Relaxed structures: BaSrMo2O8

In BaSrMo2O8, a fraction x of the Mo atoms was replaced by W. Every composition used one cell of 12 atoms with 2 of these sites, and the atoms and the lattice relaxed.

BaSrMo2O8 (I-4m2), relaxed in PBEsol (VASP):
{"group": "I-4m2", "cell": {"a": 7.828, "c": 6.928}, "sites": [["Ba", "2a", 0, 0, 0], ["Mo", "2b", 0, 0, 0.5], ["Mo", "2c", 0, 0.5, 0.25], ["O", "8i", 0, 0.1806, 0.6546], ["O", "8i", 0, 0.3244, 0.0892], ["Sr", "2d", 0, 0.5, 0.75]]}

BaSrMo2O8 (I-4m2), relaxed in LDA+U (our DFT code):
{"group": "I-4m2", "cell": {"a": 7.717, "c": 6.851}, "sites": [["Ba", "2a", 0, 0, 0], ["Mo", "2b", 0, 0, 0.5], ["Mo", "2c", 0, 0.5, 0.25], ["O", "8i", 0, 0.1822, 0.6555], ["O", "8i", 0, 0.3239, 0.0871], ["Sr", "2d", 0, 0.5, 0.75]]}

BaSrMo2O8 (I-4m2), relaxed in r2SCAN-L (VASP):
{"group": "I-4m2", "cell": {"a": 7.85, "c": 6.988}, "sites": [["Ba", "2a", 0, 0, 0], ["Mo", "2b", 0, 0, 0.5], ["Mo", "2c", 0, 0.5, 0.25], ["O", "8i", 0, 0.181, 0.6536], ["O", "8i", 0, 0.3246, 0.0897], ["Sr", "2d", 0, 0.5, 0.75]]}

BaSrMo2O8 (I-4m2), relaxed in WC (SIESTA):
{"group": "I-4m2", "cell": {"a": 7.857, "c": 6.94}, "sites": [["Ba", "2a", 0, 0, 0], ["Mo", "2b", 0, 0, 0.5], ["Mo", "2c", 0, 0.5, 0.25], ["O", "8i", 0, 0.1809, 0.6553], ["O", "8i", 0, 0.3244, 0.0882], ["Sr", "2d", 0, 0.5, 0.75]]}

BaSrMoWO8 (I-4m2), relaxed in PBEsol (VASP):
{"group": "I-4m2", "cell": {"a": 7.83, "c": 6.961}, "sites": [["Ba", "2a", 0, 0, 0], ["Mo", "2c", 0, 0.5, 0.25], ["O", "8i", 0, 0.1824, 0.6557], ["O", "8i", 0, 0.3242, 0.0903], ["Sr", "2d", 0, 0.5, 0.75], ["W", "2b", 0, 0, 0.5]]}

BaSrMoWO8 (I-4m2), relaxed in LDA+U (our DFT code):
{"group": "I-4m2", "cell": {"a": 7.718, "c": 6.873}, "sites": [["Ba", "2a", 0, 0, 0], ["Mo", "2c", 0, 0.5, 0.25], ["O", "8i", 0, 0.1835, 0.6559], ["O", "8i", 0, 0.3237, 0.0879], ["Sr", "2d", 0, 0.5, 0.75], ["W", "2b", 0, 0, 0.5]]}

BaSrMoWO8 (I-4m2), relaxed in r2SCAN-L (VASP):
{"group": "I-4m2", "cell": {"a": 7.852, "c": 7.02}, "sites": [["Ba", "2a", 0, 0, 0], ["Mo", "2c", 0, 0.5, 0.25], ["O", "8i", 0, 0.1826, 0.6546], ["O", "8i", 0, 0.3243, 0.0908], ["Sr", "2d", 0, 0.5, 0.75], ["W", "2b", 0, 0, 0.5]]}

BaSrMoWO8 (I-4m2), relaxed in WC (SIESTA):
{"group": "I-4m2", "cell": {"a": 7.856, "c": 6.972}, "sites": [["Ba", "2a", 0, 0, 0], ["Mo", "2c", 0, 0.5, 0.25], ["O", "8i", 0, 0.1819, 0.6557], ["O", "8i", 0, 0.3241, 0.0893], ["Sr", "2d", 0, 0.5, 0.75], ["W", "2b", 0, 0, 0.5]]}

BaSrW2O8 (I-4m2), relaxed in LDA+U (our DFT code):
{"group": "I-4m2", "cell": {"a": 7.735, "c": 6.881}, "sites": [["Ba", "2a", 0, 0, 0], ["O", "8i", 0, 0.1833, 0.6555], ["O", "8i", 0, 0.3225, 0.0875], ["Sr", "2d", 0, 0.5, 0.75], ["W", "2b", 0, 0, 0.5], ["W", "2c", 0, 0.5, 0.25]]}

BaSrW2O8 (I-4m2), relaxed in r2SCAN-L (VASP):
{"group": "I-4m2", "cell": {"a": 7.871, "c": 7.036}, "sites": [["Ba", "2a", 0, 0, 0], ["O", "8i", 0, 0.1825, 0.654], ["O", "8i", 0, 0.3228, 0.0897], ["Sr", "2d", 0, 0.5, 0.75], ["W", "2b", 0, 0, 0.5], ["W", "2c", 0, 0.5, 0.25]]}

BaSrW2O8 (I-4m2), relaxed in WC (SIESTA):
{"group": "I-4m2", "cell": {"a": 7.871, "c": 6.988}, "sites": [["Ba", "2a", 0, 0, 0], ["O", "8i", 0, 0.1818, 0.6551], ["O", "8i", 0, 0.3232, 0.0889], ["Sr", "2d", 0, 0.5, 0.75], ["W", "2b", 0, 0, 0.5], ["W", "2c", 0, 0.5, 0.25]]}
